Trigonal HfVCr4 from first principles

The starting structure is that of ZrTiMn4 (P-3m1), with Mn replaced by Cr, Zr replaced by Hf, and Ti replaced by V.

Method
VASP relaxed the atoms and the lattice in PBE, with PBE PAW potentials (V_pv, Cr_pv, Hf_pv), a 520 eV cutoff, Gaussian smearing of 0.1 eV and 6×6×4 k-points along the computed cell's own vectors. The spins are collinear and spin–orbit coupling is left out, so no moment has an orbital part. An atom's moment is the part within a sphere round it, so the atoms' moments needn't add up to the cell's.

Computing times, on virtual CPUs of a shared Intel Xeon server
Method | k-points | Work | Runs | Total CPU time
PBE (VASP) | 6×6×4 | 1 cell of 12 atoms, relaxed | 6 | 8.5 h
A total includes any relaxation, mostly from another method's geometry, and further runs for band edges, spin states, other properties or references, whose cells and meshes can differ.

The PBE formation energy is against the pure elements, each relaxed by the same method, and has no fitted corrections. In a test on known compounds, such values lay typically 0.05 eV per atom from measured enthalpies, and over 0.18 in one case of ten. It doesn't show whether the crystal is stable against other compounds.

Structure
The crystal is trigonal, P-3m1 (No. 164), with a = 4.901 Å, c = 7.912 Å. These and the sites are of the conventional cell, and the computed one has 12 atoms.

Element | Site | Position | Spin moment in PBE (μB)
V | 2d | 1/3, 2/3, 0.0550 | 0.00
Cr | 6i | 0.3400, 0.1700, 0.2382 | 0.00
Cr | 1b | 0, 0, 1/2 | 0.00
Cr | 1a | 0, 0, 0 | 0.00
Hf | 2d | 1/3, 2/3, 0.4333 | 0.00

Results
Net spin moment of the 12-atom cell: PBE gives 0.00 μB
Formation energy: PBE gives 0.004 eV/atom
Volume: PBE gives 13.72 Å³ per atom

In PBE the state given has no atom with a moment of 0.1 μB or more, and no gap or one of under 0.1 eV. Its spins started with sizes of 2.5 μB on V and 3 μB on Cr. The crystal was first relaxed from a start with parallel spins, and two other patterns of signs were then tried at that geometry. Both ended with much the same moments as the first. An order that wasn't tried may lie lower. The relaxation kept the symmetry of the atoms and their starting spins. Any distortions of under 0.02 Å were then averaged out.